Orthorhombic Cr2SO9 from first principles

Cr2SO9 was built from W2MoO9 (Cmmm; itself made from WO3 by substitution) by replacing Mo by S, then replacing W by Te, then replacing Te by Cr.

Method
We optimised the atoms and lattice with plane-wave PBE, keeping the symmetry. We then ran r2SCAN on the result. For comparison we relaxed it with the machine-learned potential MACE-MPA-0.

Computing times, on virtual CPUs of a shared Intel Xeon (Granite Rapids) server
Method | k-points | One run
PBE | 5×5×8 | 1.7 min on 2 CPUs
r2SCAN | 5×5×8 | 2.5 min on 2 CPUs
MACE-MPA-0 | n/a | under 1 s on 1 CPU
One run is the wall time to compute the 12-atom cell from scratch, at fixed geometry with those k-points, plus any analysis of its bands, orbitals and charges, which differs between methods.

A machine-learned potential finds that this structure, once disturbed, distorts and gains at least 215 meV per atom. PBE often misses the gap of magnetic compounds like this one. The formation energy's elemental references include the S8 molecule. The spins were started parallel, and another order may lie lower.

Structure
The crystal is orthorhombic (Cmmm). Its primitive cell in POSCAR format:
Cr2SO9
1.0
3.4434 -5.7895 0
3.4434 5.7895 0
0 0 3.5666
O S Cr
9 1 2
Direct
0.7912 0.2088 0
0.7659 0.5767 0
0.2088 0.7912 0
0.5767 0.7659 0
0.5 0 0.5
0.5 0.5 0.5
0 0.5 0.5
0.4233 0.2341 0
0.2341 0.4233 0
0.5 0.5 0
0 0.5 0
0.5 0 0

Stability
At 0 K, MACE-MPA-0 finds it unstable, with imaginary vibration at the zone centre (down to 422i cm⁻¹).

Properties
Property | Method and value
Formation energy (eV/atom) | PBE gives −0.895
Spin moment per atom (μB) | PBE gives 0.03, r2SCAN gives 0.00
Volume per atom (Å³) | PBE gives 11.85, MACE-MPA-0 gives 12.45
Bulk modulus (GPa) | MACE-MPA-0 gives 96

It has no band gap in PBE, and the states at the Fermi level are mainly O p and Cr d. The hybrid HSEsol in a DFT program has no result, as its electronic state failed the program's own checks.